Relaxed structures: ZrTiGe2O8

In ZrTiGe2O8, every Ge atom was replaced by Si or Hf. Each began in the structure of ZrTiGe2O8, and the atoms and the lattice relaxed within its symmetry.

ZrTiGe2O8 (Immm), relaxed in r2SCAN (our DFT code):
{"group": "Immm", "cell": {"a": 5.954, "b": 6.444, "c": 6.573}, "sites": [["Ge", "4e", 0.248, 0.5, 0.5], ["O", "4i", 0, 0, 0.1864], ["O", "4j", 0, 0.5, 0.3157], ["O", "8n", 0.2344, 0.2052, 0.5], ["Ti", "2c", 0, 0, 0.5], ["Zr", "2d", 0, 0.5, 0]]}

ZrTiGe2O8 (Immm), relaxed in LDA (GPAW):
{"group": "Immm", "cell": {"a": 5.903, "b": 6.407, "c": 6.514}, "sites": [["Ge", "4e", 0.2485, 0.5, 0.5], ["O", "4i", 0, 0, 0.188], ["O", "4j", 0, 0.5, 0.3141], ["O", "8n", 0.2355, 0.2041, 0.5], ["Ti", "2c", 0, 0, 0.5], ["Zr", "2d", 0, 0.5, 0]]}

ZrTiGe2O8 (Immm), relaxed in WC (SIESTA):
{"group": "Immm", "cell": {"a": 6.003, "b": 6.487, "c": 6.605}, "sites": [["Ge", "4e", 0.2487, 0.5, 0.5], ["O", "4i", 0, 0, 0.1888], ["O", "4j", 0, 0.5, 0.3135], ["O", "8n", 0.2344, 0.2019, 0.5], ["Ti", "2c", 0, 0, 0.5], ["Zr", "2d", 0, 0.5, 0]]}

ZrTiSi2O8 (Immm), relaxed in r2SCAN (our DFT code):
{"group": "Immm", "cell": {"a": 5.755, "b": 6.274, "c": 6.447}, "sites": [["O", "4i", 0, 0, 0.1798], ["O", "4j", 0, 0.5, 0.3219], ["O", "8n", 0.2346, 0.2165, 0.5], ["Si", "4e", 0.2465, 0.5, 0.5], ["Ti", "2c", 0, 0, 0.5], ["Zr", "2d", 0, 0.5, 0]]}

ZrTiSi2O8 (Immm), relaxed in PBEsol (our DFT code):
{"group": "Immm", "cell": {"a": 5.74, "b": 6.289, "c": 6.446}, "sites": [["O", "4i", 0, 0, 0.1802], ["O", "4j", 0, 0.5, 0.3214], ["O", "8n", 0.2344, 0.2156, 0.5], ["Si", "4e", 0.2472, 0.5, 0.5], ["Ti", "2c", 0, 0, 0.5], ["Zr", "2d", 0, 0.5, 0]]}

ZrTiSi2O8 (Immm), relaxed in LDA (GPAW):
{"group": "Immm", "cell": {"a": 5.708, "b": 6.247, "c": 6.389}, "sites": [["O", "4i", 0, 0, 0.1811], ["O", "4j", 0, 0.5, 0.3205], ["O", "8n", 0.2355, 0.2151, 0.5], ["Si", "4e", 0.2474, 0.5, 0.5], ["Ti", "2c", 0, 0, 0.5], ["Zr", "2d", 0, 0.5, 0]]}

ZrTiSi2O8 (Immm), relaxed in WC (SIESTA):
{"group": "Immm", "cell": {"a": 5.775, "b": 6.29, "c": 6.453}, "sites": [["O", "4i", 0, 0, 0.181], ["O", "4j", 0, 0.5, 0.3207], ["O", "8n", 0.2343, 0.2148, 0.5], ["Si", "4e", 0.2472, 0.5, 0.5], ["Ti", "2c", 0, 0, 0.5], ["Zr", "2d", 0, 0.5, 0]]}

ZrTiHf2O8 (Immm), relaxed in r2SCAN (our DFT code):
{"group": "Immm", "cell": {"a": 6.334, "b": 6.763, "c": 6.77}, "sites": [["Hf", "4e", 0.2499, 0.5, 0.5], ["O", "4i", 0, 0, 0.2011], ["O", "4j", 0, 0.5, 0.3042], ["O", "8n", 0.2349, 0.1909, 0.5], ["Ti", "2c", 0, 0, 0.5], ["Zr", "2d", 0, 0.5, 0]]}

ZrTiHf2O8 (Immm), relaxed in PBEsol (our DFT code):
{"group": "Immm", "cell": {"a": 6.308, "b": 6.747, "c": 6.759}, "sites": [["Hf", "4e", 0.2498, 0, 0], ["O", "4i", 0, 0, 0.2014], ["O", "4j", 0, 0.5, 0.3039], ["O", "8n", 0.235, 0.1908, 0.5], ["Ti", "2c", 0, 0, 0.5], ["Zr", "2d", 0, 0.5, 0]]}

ZrTiHf2O8 (Immm), relaxed in LDA (GPAW):
{"group": "Immm", "cell": {"a": 6.26, "b": 6.685, "c": 6.695}, "sites": [["Hf", "4e", 0.2498, 0, 0], ["O", "4i", 0, 0, 0.2019], ["O", "4j", 0, 0.5, 0.3034], ["O", "8n", 0.236, 0.1908, 0.5], ["Ti", "2c", 0, 0, 0.5], ["Zr", "2d", 0, 0.5, 0]]}

ZrTiHf2O8 (Immm), relaxed in WC (SIESTA):
{"group": "Immm", "cell": {"a": 6.322, "b": 6.741, "c": 6.753}, "sites": [["Hf", "4e", 0.2498, 0, 0], ["O", "4i", 0, 0, 0.2005], ["O", "4j", 0, 0.5, 0.3046], ["O", "8n", 0.2349, 0.1911, 0.5], ["Ti", "2c", 0, 0, 0.5], ["Zr", "2d", 0, 0.5, 0]]}

ZrTiSi2O8 (Immm), held on the lattice of ZrTiGe2O8, relaxed in r2SCAN (our DFT code):
{"group": "Immm", "cell": {"a": 5.954, "b": 6.444, "c": 6.573}, "sites": [["O", "4i", 0, 0, 0.1781], ["O", "4j", 0, 0.5, 0.3234], ["O", "8n", 0.2353, 0.2135, 0.5], ["Si", "4e", 0.2456, 0.5, 0.5], ["Ti", "2c", 0, 0, 0.5], ["Zr", "2d", 0, 0.5, 0]]}

ZrTiSi2O8 (Immm), held on the lattice of ZrTiGe2O8, relaxed in PBEsol (our DFT code):
{"group": "Immm", "cell": {"a": 5.946, "b": 6.46, "c": 6.576}, "sites": [["O", "4i", 0, 0, 0.1783], ["O", "4j", 0, 0.5, 0.3229], ["O", "8n", 0.2351, 0.2122, 0.5], ["Si", "4e", 0.2463, 0.5, 0.5], ["Ti", "2c", 0, 0, 0.5], ["Zr", "2d", 0, 0.5, 0]]}

ZrTiSi2O8 (Immm), held on the lattice of ZrTiGe2O8, relaxed in LDA (GPAW):
{"group": "Immm", "cell": {"a": 5.903, "b": 6.407, "c": 6.514}, "sites": [["O", "4i", 0, 0, 0.1792], ["O", "4j", 0, 0.5, 0.3219], ["O", "8n", 0.236, 0.2121, 0.5], ["Si", "4e", 0.2466, 0.5, 0.5], ["Ti", "2c", 0, 0, 0.5], ["Zr", "2d", 0, 0.5, 0]]}

ZrTiSi2O8 (Immm), held on the lattice of ZrTiGe2O8, relaxed in WC (SIESTA):
{"group": "Immm", "cell": {"a": 6.003, "b": 6.487, "c": 6.605}, "sites": [["O", "4i", 0, 0, 0.179], ["O", "4j", 0, 0.5, 0.3221], ["O", "8n", 0.2351, 0.2108, 0.5], ["Si", "4e", 0.2464, 0.5, 0.5], ["Ti", "2c", 0, 0, 0.5], ["Zr", "2d", 0, 0.5, 0]]}
